Relaxed structures: Sc2Zr2BiAs

In Sc2Zr2BiAs, one Bi atom in 5 was replaced by P, Sn or Pb. All runs used one cell of 30 atoms, in which the atoms and the lattice relaxed.

Sc2Zr2BiAs (I4mm), relaxed in HSE06:
{"group": "I4mm", "cell": {"a": 4.095, "c": 15.726}, "sites": [["As", "2a", 0, 0, 0.5322], ["Bi", "2a", 0, 0, 0.8115], ["Sc", "2a", 0, 0, 0.3549], ["Sc", "2a", 0, 0, 0.9997], ["Zr", "4b", 0, 0.5, 0.163]]}

Sc2Zr2BiAs (I4mm), relaxed in HSE03:
{"group": "I4mm", "cell": {"a": 4.099, "c": 15.73}, "sites": [["As", "2a", 0, 0, 0.5321], ["Bi", "2a", 0, 0, 0.8116], ["Sc", "2a", 0, 0, 0.3549], ["Sc", "2a", 0, 0, 0.9998], ["Zr", "4b", 0, 0.5, 0.163]]}

P substituting for Bi in Sc2Zr2BiAs (I4mm), 1 in 5, relaxed in r2SCAN:
{"group": "I4", "cell": {"a": 9.084, "c": 15.633}, "sites": [["As", "2a", 0, 0, 0.6689], ["As", "8c", 0.0988, 0.3001, 0.1693], ["Bi", "8c", 0.0907, 0.3036, 0.8859], ["P", "2a", 0, 0, 0.3957], ["Sc", "2a", 0, 0, 0.2115], ["Sc", "2a", 0, 0, 0.8458], ["Sc", "8c", 0.0946, 0.2726, 0.3483], ["Sc", "8c", 0.1035, 0.2995, 0.6995], ["Zr", "4b", 0, 0.5, 0.0365], ["Zr", "8c", 0.0954, 0.8023, 0.5321], ["Zr", "8c", 0.1054, 0.8026, 0.0359]]}

P substituting for Bi in Sc2Zr2BiAs (I4mm), 1 in 5, relaxed in PBEsol:
{"group": "I4", "cell": {"a": 8.973, "c": 15.474}, "sites": [["As", "2a", 0, 0, 0.6678], ["As", "8c", 0.0988, 0.2996, 0.1693], ["Bi", "8c", 0.0901, 0.3038, 0.886], ["P", "2a", 0, 0, 0.3964], ["Sc", "2a", 0, 0, 0.2122], ["Sc", "2a", 0, 0, 0.8445], ["Sc", "8c", 0.0952, 0.2731, 0.3482], ["Sc", "8c", 0.1023, 0.2991, 0.6996], ["Zr", "4b", 0, 0.5, 0.0369], ["Zr", "8c", 0.0959, 0.8018, 0.5318], ["Zr", "8c", 0.1043, 0.8023, 0.0361]]}

P substituting for Bi in Sc2Zr2BiAs (I4mm), 1 in 5, relaxed in HSE06:
{"group": "I4", "cell": {"a": 9.083, "c": 15.578}, "sites": [["As", "2a", 0, 0, 0.6682], ["As", "8c", 0.0989, 0.3005, 0.1679], ["Bi", "8c", 0.0904, 0.3036, 0.8867], ["P", "2a", 0, 0, 0.397], ["Sc", "2a", 0, 0, 0.2112], ["Sc", "2a", 0, 0, 0.8459], ["Sc", "8c", 0.0941, 0.271, 0.3481], ["Sc", "8c", 0.1045, 0.3002, 0.6998], ["Zr", "4b", 0, 0.5, 0.0364], ["Zr", "8c", 0.0956, 0.8024, 0.5323], ["Zr", "8c", 0.1064, 0.8031, 0.036]]}

Sn substituting for Bi in Sc2Zr2BiAs (I4mm), 1 in 5, relaxed in r2SCAN:
{"group": "I4", "cell": {"a": 9.154, "c": 15.746}, "sites": [["As", "2a", 0, 0, 0.6688], ["As", "8c", 0.0996, 0.3004, 0.169], ["Bi", "8c", 0.0977, 0.3007, 0.8872], ["Sc", "2a", 0, 0, 0.2031], ["Sc", "2a", 0, 0, 0.8455], ["Sc", "8c", 0.0991, 0.2943, 0.3461], ["Sc", "8c", 0.1003, 0.2994, 0.6998], ["Sn", "2a", 0, 0, 0.3895], ["Zr", "4b", 0, 0.5, 0.0368], ["Zr", "8c", 0.0988, 0.801, 0.5355], ["Zr", "8c", 0.1011, 0.8006, 0.0369]]}

Sn substituting for Bi in Sc2Zr2BiAs (I4mm), 1 in 5, relaxed in PBEsol:
{"group": "I4", "cell": {"a": 9.033, "c": 15.614}, "sites": [["As", "2a", 0, 0, 0.6682], ["As", "8c", 0.0997, 0.3002, 0.1687], ["Bi", "8c", 0.0979, 0.3007, 0.8876], ["Sc", "2a", 0, 0, 0.2036], ["Sc", "2a", 0, 0, 0.8446], ["Sc", "8c", 0.0992, 0.2947, 0.3453], ["Sc", "8c", 0.1002, 0.2996, 0.7003], ["Sn", "2a", 0, 0, 0.3901], ["Zr", "4b", 0, 0.5, 0.0369], ["Zr", "8c", 0.0991, 0.8008, 0.5356], ["Zr", "8c", 0.1008, 0.8004, 0.0369]]}

Sn substituting for Bi in Sc2Zr2BiAs (I4mm), 1 in 5, relaxed in HSE06:
{"group": "I4", "cell": {"a": 9.163, "c": 15.673}, "sites": [["As", "2a", 0, 0, 0.6676], ["As", "8c", 0.0994, 0.3006, 0.1679], ["Bi", "8c", 0.0975, 0.3006, 0.8881], ["Sc", "2a", 0, 0, 0.2028], ["Sc", "2a", 0, 0, 0.8456], ["Sc", "8c", 0.0992, 0.2942, 0.3461], ["Sc", "8c", 0.1003, 0.2991, 0.6996], ["Sn", "2a", 0, 0, 0.39], ["Zr", "4b", 0, 0.5, 0.0371], ["Zr", "8c", 0.0986, 0.8008, 0.5357], ["Zr", "8c", 0.1015, 0.8007, 0.0372]]}

Pb substituting for Bi in Sc2Zr2BiAs (I4mm), 1 in 5, relaxed in r2SCAN:
{"group": "I4", "cell": {"a": 9.162, "c": 15.767}, "sites": [["As", "2a", 0, 0, 0.6688], ["As", "8c", 0.0998, 0.3003, 0.169], ["Bi", "8c", 0.0992, 0.3002, 0.8875], ["Pb", "2a", 0, 0, 0.3876], ["Sc", "2a", 0, 0, 0.2013], ["Sc", "2a", 0, 0, 0.8454], ["Sc", "8c", 0.0996, 0.2977, 0.3457], ["Sc", "8c", 0.1, 0.2996, 0.6999], ["Zr", "4b", 0, 0.5, 0.0369], ["Zr", "8c", 0.0994, 0.8008, 0.5363], ["Zr", "8c", 0.1005, 0.8, 0.037]]}

Pb substituting for Bi in Sc2Zr2BiAs (I4mm), 1 in 5, relaxed in PBEsol:
{"group": "I4", "cell": {"a": 9.041, "c": 15.637}, "sites": [["As", "2a", 0, 0, 0.6684], ["As", "8c", 0.0998, 0.3002, 0.1686], ["Bi", "8c", 0.0994, 0.3002, 0.888], ["Pb", "2a", 0, 0, 0.3882], ["Sc", "2a", 0, 0, 0.2017], ["Sc", "2a", 0, 0, 0.8446], ["Sc", "8c", 0.0997, 0.2982, 0.3448], ["Sc", "8c", 0.1, 0.2998, 0.7005], ["Zr", "4b", 0, 0.5, 0.0369], ["Zr", "8c", 0.0996, 0.8007, 0.5365], ["Zr", "8c", 0.1004, 0.8, 0.037]]}

Pb substituting for Bi in Sc2Zr2BiAs (I4mm), 1 in 5, relaxed in HSE06:
{"group": "I4", "cell": {"a": 9.172, "c": 15.69}, "sites": [["As", "2a", 0, 0, 0.2675], ["As", "8c", 0.0997, 0.3004, 0.7679], ["Bi", "8c", 0.099, 0.3001, 0.4883], ["Pb", "2a", 0, 0, 0.988], ["Sc", "2a", 0, 0, 0.4454], ["Sc", "2a", 0, 0, 0.801], ["Sc", "8c", 0.0996, 0.2979, 0.9458], ["Sc", "8c", 0.1, 0.2992, 0.2997], ["Zr", "4b", 0, 0.5, 0.1372], ["Zr", "8c", 0.0993, 0.8006, 0.1365], ["Zr", "8c", 0.1007, 0.8001, 0.6373]]}

Pb substituting for Bi in Sc2Zr2BiAs (I4mm), 1 in 5, relaxed in HSE03:
{"group": "I4", "cell": {"a": 9.176, "c": 15.7}, "sites": [["As", "2a", 0, 0, 0.2677], ["As", "8c", 0.0998, 0.3004, 0.7679], ["Bi", "8c", 0.0991, 0.3001, 0.4883], ["Pb", "2a", 0, 0, 0.9881], ["Sc", "2a", 0, 0, 0.4455], ["Sc", "2a", 0, 0, 0.801], ["Sc", "8c", 0.0996, 0.2978, 0.9457], ["Sc", "8c", 0.1, 0.2994, 0.2997], ["Zr", "4b", 0, 0.5, 0.1372], ["Zr", "8c", 0.0994, 0.8007, 0.1365], ["Zr", "8c", 0.1006, 0.8001, 0.6373]]}
